Relaxed structures: Mg2ZnO3

In Mg2ZnO3, one Mg atom in 16 (site 1 of 3) was replaced by Cd, In or Au. All runs used one cell of 48 atoms, in which the atoms and the lattice relaxed.

Cd substituting for Mg (site 1 of 3) in Mg2ZnO3 (Cmmm), 1 in 16, relaxed in r2SCAN:
48
Lattice="2.1271 -6.379 4.2508 2.1271 6.379 4.2508 -8.5112 0 0.0014" pbc="T T T"
O -4.262 0 0.005
Mg -2.127 -0.001 0.006
O 0.007 0.016 0.018
Mg -6.384 -2.16 2.127
O -4.248 -2.139 2.108
Mg -2.128 -2.137 2.126
O -0.008 -2.139 2.144
O -6.384 -0.123 2.127
Mg -4.242 -0.021 2.118
O -2.128 -0.024 2.126
Mg -0.014 -0.021 2.133
Cd -6.384 2.131 2.127
O -4.141 2.136 2.116
Mg -2.128 2.13 2.126
O -0.116 2.136 2.136
O -4.254 -4.281 4.129
O -0.001 -4.277 4.244
Zn -2.119 -4.245 4.233
Zn 2.118 -4.244 4.244
Zn -4.257 -2.117 4.231
O -4.263 0.016 4.234
Mg -2.13 -0.001 4.246
O 0.006 0 4.247
Zn -2.129 4.245 4.245
O -4.267 4.26 4.233
O 0.01 4.274 4.249
O -6.373 -2.119 4.271
O -2.139 -2.105 4.254
Zn 0 -2.134 4.258
Mg 2.128 -0.015 4.269
Zn -4.247 2.135 4.259
O -2.128 2.102 4.259
Zn -0.01 2.134 4.27
Zn 2.128 4.262 4.272
O 2.125 2.098 4.374
Mg -2.122 2.127 6.346
Mg -2.117 -2.108 6.368
O -0.001 -2.108 6.377
Mg 2.115 -2.108 6.386
O -4.257 -2.002 6.377
Mg -4.257 0.035 6.377
O -2.12 0.003 6.361
Mg -0.001 0.009 6.377
O 2.118 0.003 6.392
O -4.257 2.133 6.377
O -0.001 2.133 6.377
Mg 2.12 2.127 6.407
Mg -2.13 -0.015 8.484

Cd substituting for Mg (site 1 of 3) in Mg2ZnO3 (Cmmm), 1 in 16, relaxed in PBEsol:
48
Lattice="2.1294 -6.3832 4.2548 2.1294 6.3832 4.2548 -8.5204 0 0.0015" pbc="T T T"
O -4.267 0 0.004
Mg -2.129 -0.002 0.007
O 0.007 0.016 0.017
Mg -6.391 -2.165 2.129
O -4.253 -2.14 2.109
Mg -2.13 -2.14 2.128
O -0.008 -2.14 2.147
O -6.391 -0.123 2.129
Mg -4.249 -0.02 2.121
O -2.13 -0.023 2.128
Mg -0.012 -0.02 2.135
Cd -6.391 2.131 2.129
O -4.148 2.135 2.118
Mg -2.13 2.133 2.128
O -0.113 2.135 2.138
O -4.259 -4.278 4.134
Zn -2.123 -4.246 4.237
Zn 2.121 -4.246 4.248
Zn -4.262 -2.12 4.235
O -4.268 0.016 4.239
Mg -2.132 -0.002 4.249
Zn -2.132 4.248 4.248
O -4.272 4.26 4.238
O -0.001 -4.276 4.25
O -6.379 -2.124 4.274
O -2.142 -2.11 4.257
Zn 0 -2.136 4.262
O 0.006 0 4.252
Mg 2.13 -0.014 4.272
Zn -4.253 2.137 4.262
O -2.131 2.107 4.26
Zn -0.009 2.137 4.273
O 0.011 4.273 4.253
Zn 2.13 4.263 4.275
O 2.127 2.105 4.376
Mg -2.125 2.131 6.35
Mg -2.123 -2.113 6.374
O -0.001 -2.111 6.383
Mg 2.121 -2.113 6.391
O -4.261 -2.005 6.383
Mg -4.261 0.037 6.383
O -2.123 0.003 6.367
Mg -0.001 0.008 6.383
O 2.121 0.003 6.398
O -4.261 2.134 6.383
O -0.001 2.134 6.383
Mg 2.122 2.131 6.416
Mg -2.132 -0.014 8.494

Cd substituting for Mg (site 1 of 3) in Mg2ZnO3 (Cmmm), 1 in 16, relaxed in r2SCAN+rVV10:
48
Lattice="2.1216 -6.3633 4.2401 2.1216 6.3633 4.2401 -8.4892 0 0.0014" pbc="T T T"
O -4.251 0 0.005
Mg -2.121 -0.001 0.007
O 0.007 0.016 0.018
Mg -6.367 -2.156 2.121
O -4.237 -2.134 2.102
Mg -2.123 -2.132 2.121
O -0.008 -2.134 2.139
O -6.367 -0.123 2.121
Mg -4.232 -0.021 2.113
O -2.123 -0.023 2.121
Mg -0.013 -0.021 2.128
Cd -6.367 2.125 2.121
O -4.13 2.131 2.111
Mg -2.123 2.125 2.121
O -0.115 2.131 2.13
O -4.243 -4.27 4.118
O -0.001 -4.267 4.234
Zn -2.114 -4.234 4.223
Zn 2.113 -4.233 4.233
Zn -4.246 -2.113 4.221
O -2.134 -2.1 4.243
Zn 0 -2.129 4.248
O -4.252 0.016 4.223
Mg -2.124 -0.001 4.235
O 0.006 0 4.236
Zn -4.237 2.13 4.248
O -2.123 2.096 4.247
Zn -2.124 4.234 4.234
O -4.256 4.25 4.223
O 0.01 4.264 4.238
O -6.357 -2.113 4.26
Mg 2.122 -0.015 4.258
Zn -0.009 2.129 4.259
Zn 2.122 4.251 4.26
O 2.12 2.093 4.364
O -2.115 0.003 6.345
Mg -2.117 2.122 6.329
Mg -2.112 -2.103 6.352
O -0.001 -2.104 6.361
Mg 2.11 -2.103 6.37
O -4.246 -1.996 6.361
Mg -4.246 0.036 6.361
Mg -0.001 0.009 6.361
O 2.113 0.003 6.376
O -4.246 2.128 6.361
O -0.001 2.128 6.361
Mg 2.115 2.122 6.392
Mg -2.125 -0.015 8.463

In substituting for Mg (site 1 of 3) in Mg2ZnO3 (Cmmm), 1 in 16, relaxed in r2SCAN:
48
Lattice="2.1332 -6.4134 4.2648 2.1332 6.4134 4.2648 -8.534 0 0.0007" pbc="T T T"
O -4.271 0 0.004
Mg -2.135 -0.003 0.002
O 0.004 0.011 0.011
Mg -6.401 -2.164 2.133
O -4.265 -2.154 2.123
O -0.002 -2.154 2.142
Mg -2.134 -2.149 2.133
O -6.401 -0.056 2.133
Mg -4.235 -0.033 2.123
O -2.134 -0.012 2.133
Mg -0.032 -0.033 2.142
In -6.401 2.148 2.133
O -4.213 2.149 2.127
Mg -2.134 2.141 2.133
O -0.054 2.149 2.139
O -4.266 -4.327 4.212
Zn -2.101 -4.264 4.227
Zn 2.1 -4.262 4.235
Zn -4.266 -2.106 4.227
O -0.001 -4.314 4.263
O -2.139 -2.106 4.266
Zn -0.002 -2.143 4.268
O 2.139 -2.113 4.274
O -4.271 0.011 4.254
Mg -2.132 -0.003 4.263
O 0.003 0 4.262
Mg 2.131 -0.029 4.297
O -2.134 2.099 4.267
Zn -0.033 2.15 4.303
O 2.132 2.086 4.318
Zn -4.234 2.151 4.295
O -4.273 4.3 4.256
Zn -2.132 4.271 4.262
O 0.005 4.308 4.264
Zn 2.131 4.308 4.303
O -4.268 -2.083 6.398
Mg -2.102 -2.108 6.388
O 0 -2.137 6.397
Mg 2.101 -2.108 6.407
Mg -4.268 0.024 6.398
O -2.131 0.002 6.389
Mg 0 0.008 6.397
O 2.13 0.002 6.406
O -4.268 2.146 6.398
Mg -2.131 2.139 6.381
O 0 2.146 6.397
Mg 2.13 2.139 6.413
Mg -2.132 -0.029 8.498

In substituting for Mg (site 1 of 3) in Mg2ZnO3 (Cmmm), 1 in 16, relaxed in PBEsol:
48
Lattice="2.1356 -6.4177 4.2696 2.1356 6.4177 4.2696 -8.5433 0 0.0005" pbc="T T T"
O -4.276 0.001 0.004
Mg -2.137 -0.003 0.002
O 0.005 0.012 0.011
Mg -6.408 -2.169 2.135
O -4.271 -2.155 2.125
Mg -2.136 -2.152 2.135
O -0.001 -2.155 2.145
O -6.408 -0.055 2.135
Mg -4.241 -0.032 2.126
O -2.136 -0.011 2.135
Mg -0.031 -0.032 2.144
In -6.408 2.149 2.135
O -4.222 2.149 2.129
Mg -2.136 2.144 2.135
O -0.05 2.149 2.141
O -4.271 -4.323 4.22
Zn -2.104 -4.265 4.232
Zn 2.103 -4.263 4.24
Zn -4.27 -2.108 4.231
O 0 -4.313 4.27
O -6.401 -2.119 4.279
O -2.143 -2.112 4.271
Zn -0.002 -2.144 4.274
O -4.277 0.012 4.259
Mg -2.134 -0.003 4.268
O 0.004 0.001 4.266
Mg 2.134 -0.028 4.301
O -2.136 2.105 4.269
O 2.135 2.094 4.319
Zn -4.239 2.155 4.3
Zn -0.033 2.153 4.308
O -4.279 4.298 4.261
Zn -2.134 4.273 4.266
O 0.007 4.306 4.268
Zn 2.134 4.309 4.309
O -4.272 -2.088 6.405
Mg -2.106 -2.113 6.396
O 0 -2.14 6.405
Mg 2.105 -2.113 6.414
Mg -4.272 0.026 6.405
O -2.134 0.003 6.396
Mg 0 0.007 6.405
O 2.133 0.003 6.413
O -4.272 2.146 6.405
Mg -2.133 2.142 6.387
O 0 2.147 6.405
Mg 2.132 2.142 6.423
Mg -2.134 -0.028 8.508

In substituting for Mg (site 1 of 3) in Mg2ZnO3 (Cmmm), 1 in 16, relaxed in r2SCAN+rVV10:
48
Lattice="2.1277 -6.3973 4.2543 2.1277 6.3973 4.2543 -8.5122 0 0.0007" pbc="T T T"
O -4.26 0.001 0.004
Mg -2.13 -0.003 0.002
O 0.005 0.011 0.012
Mg -6.384 -2.159 2.128
O -4.255 -2.149 2.118
Mg -2.128 -2.144 2.127
O -0.002 -2.149 2.137
O -6.384 -0.057 2.128
Mg -4.225 -0.033 2.118
O -2.128 -0.012 2.127
Mg -0.032 -0.033 2.137
In -6.384 2.143 2.128
O -4.201 2.144 2.121
Mg -2.128 2.136 2.127
O -0.055 2.144 2.133
O -4.255 -4.316 4.2
Zn -2.097 -4.253 4.218
Zn 2.096 -4.251 4.225
Zn -4.255 -2.102 4.217
O -4.261 0.011 4.243
O -4.262 4.289 4.245
O 0 -4.304 4.253
O -6.379 -2.108 4.265
O -2.134 -2.1 4.256
Zn -0.002 -2.138 4.258
Mg -2.127 -0.003 4.252
O 0.004 0.001 4.251
Mg 2.126 -0.029 4.286
Zn -4.224 2.147 4.284
O -2.128 2.094 4.256
Zn -0.032 2.145 4.292
O 2.127 2.081 4.309
Zn -2.127 4.259 4.251
O 0.005 4.297 4.253
Zn 2.126 4.295 4.292
O -4.257 -2.076 6.382
Mg -2.097 -2.103 6.372
O -0.001 -2.131 6.382
Mg 2.096 -2.103 6.391
Mg -4.257 0.025 6.382
O -2.125 0.002 6.372
Mg -0.001 0.008 6.382
O 2.124 0.002 6.391
O -4.257 2.14 6.382
Mg -2.125 2.133 6.365
O -0.001 2.141 6.382
Mg 2.124 2.133 6.399
Mg -2.127 -0.029 8.477

Au substituting for Mg (site 1 of 3) in Mg2ZnO3 (Cmmm), 1 in 16, spin-polarized, relaxed in r2SCAN:
48
Lattice="2.1138 -6.3369 4.321 2.1138 6.3369 4.321 -8.4582 0 0.0015" pbc="T T T"
O -8.446 0.009 0.023
Mg -2.108 -0.006 0.013
O -4.229 -2.101 2.107
Mg -4.221 -0.016 2.149
O -4.146 2.119 2.148
Mg -6.344 -2.15 2.162
Mg -2.115 -2.122 2.161
O -0.001 -2.101 2.215
O -6.344 -0.094 2.162
O -2.115 -0.012 2.161
Mg -0.009 -0.016 2.174
Au -6.344 2.113 2.162
Mg -2.115 2.116 2.161
O -0.084 2.119 2.174
O -4.233 -4.243 4.031
O -2.128 -6.33 4.321
Zn -6.309 -4.217 4.295
Zn -2.151 -4.217 4.277
O 0.003 -4.247 4.34
O -6.328 -2.096 4.344
Zn -4.235 -2.139 4.27
O -2.132 -2.099 4.32
Zn 0.005 -2.118 4.336
O -4.242 0.009 4.301
Mg -2.122 -0.006 4.31
O 0.012 0.007 4.322
Zn -4.265 2.12 4.349
O -2.119 2.09 4.303
O -4.246 4.241 4.3
Zn -2.121 4.219 4.307
O 0.016 4.238 4.323
Mg 2.12 0.016 4.366
Zn 0.035 2.12 4.366
Zn 2.119 4.198 4.373
O 2.117 2.094 4.612
O -2.114 -0.017 6.437
Mg -2.11 2.115 6.383
Mg -2.113 -2.099 6.467
O -0.001 -2.108 6.482
Mg 2.111 -2.099 6.496
O -4.23 -2.022 6.483
Mg -4.23 0.036 6.483
Mg -0.001 0.008 6.482
O 2.112 -0.017 6.527
O -4.23 2.119 6.483
O -0.001 2.12 6.482
Mg 2.108 2.115 6.581
Mg -2.122 0.016 8.598

Au substituting for Mg (site 1 of 3) in Mg2ZnO3 (Cmmm), 1 in 16, spin-polarized, relaxed in PBEsol:
48
Lattice="2.1156 -6.3407 4.3241 2.1156 6.3407 4.3241 -8.4649 0 0.0013" pbc="T T T"
O -8.454 0.009 0.021
Mg -2.11 -0.007 0.013
O -4.233 -2.101 2.105
Mg -6.349 -2.156 2.163
Mg -2.117 -2.126 2.163
O 0 -2.101 2.22
O -6.349 -0.093 2.163
Mg -4.227 -0.015 2.151
O -2.117 -0.01 2.163
Mg -0.006 -0.015 2.175
Au -6.349 2.111 2.163
O -4.155 2.118 2.15
Mg -2.117 2.119 2.163
O -0.078 2.118 2.175
O -4.237 -4.239 4.033
O -2.128 -6.331 4.324
Zn -6.311 -4.218 4.3
Zn -2.155 -4.217 4.283
O 0.004 -4.246 4.349
O -6.333 -2.1 4.346
Zn -4.238 -2.144 4.274
O -2.134 -2.104 4.323
Zn 0.006 -2.118 4.34
O -4.244 0.009 4.305
Mg -2.123 -0.007 4.312
O 0.011 0.01 4.325
O -2.122 2.095 4.3
O -4.25 4.241 4.304
Zn -2.123 4.222 4.309
O 0.016 4.237 4.326
Mg 2.121 0.019 4.365
Zn -4.271 2.123 4.351
Zn 0.038 2.123 4.367
Zn 2.121 4.197 4.375
O 2.119 2.102 4.616
O -2.117 -0.018 6.441
Mg -2.112 2.119 6.382
Mg -2.117 -2.105 6.473
O -0.001 -2.11 6.487
Mg 2.115 -2.105 6.5
O -4.233 -2.028 6.487
Mg -4.233 0.037 6.487
Mg -0.001 0.007 6.487
O 2.115 -0.018 6.532
O -4.233 2.118 6.487
O -0.001 2.119 6.487
Mg 2.11 2.119 6.592
Mg -2.123 0.019 8.608

Au substituting for Mg (site 1 of 3) in Mg2ZnO3 (Cmmm), 1 in 16, spin-polarized, relaxed in r2SCAN+rVV10:
48
Lattice="2.1092 -6.3215 4.3077 2.1092 6.3215 4.3077 -8.4377 0 0.0004" pbc="T T T"
O -8.426 0.005 0.022
Mg -2.103 -0.004 0.013
O -4.219 -2.097 2.103
Mg -4.211 -0.015 2.141
O -4.135 2.115 2.141
Mg -6.328 -2.144 2.154
Mg -2.11 -2.117 2.154
O -0.001 -2.097 2.204
O -6.328 -0.095 2.154
O -2.11 -0.013 2.154
Mg -0.008 -0.015 2.167
Au -6.328 2.109 2.154
Mg -2.11 2.109 2.154
O -0.084 2.115 2.167
O -4.222 -4.232 4.021
O -2.121 -6.314 4.308
Zn -6.294 -4.208 4.281
Zn -2.144 -4.207 4.265
O 0.003 -4.235 4.328
O -6.311 -2.091 4.329
Zn -4.224 -2.135 4.257
O -2.128 -2.093 4.307
Zn 0.005 -2.112 4.322
O -4.231 0.005 4.287
Mg -2.116 -0.004 4.295
O 0.012 0.008 4.307
Zn -4.253 2.113 4.335
O -2.113 2.086 4.287
O -4.237 4.231 4.287
Zn -2.115 4.209 4.293
O 0.018 4.229 4.309
Mg 2.115 0.016 4.353
Zn 0.035 2.115 4.35
Zn 2.114 4.186 4.359
O 2.112 2.09 4.595
Mg -2.107 -2.094 6.447
O -2.108 -0.018 6.417
Mg -2.105 2.11 6.362
O 0 -2.103 6.462
Mg 2.106 -2.094 6.476
O -4.219 -2.016 6.462
Mg -4.219 0.036 6.462
Mg 0 0.008 6.462
O 2.108 -0.018 6.507
O -4.219 2.115 6.462
O 0 2.116 6.462
Mg 2.104 2.11 6.561
Mg -2.115 0.016 8.57
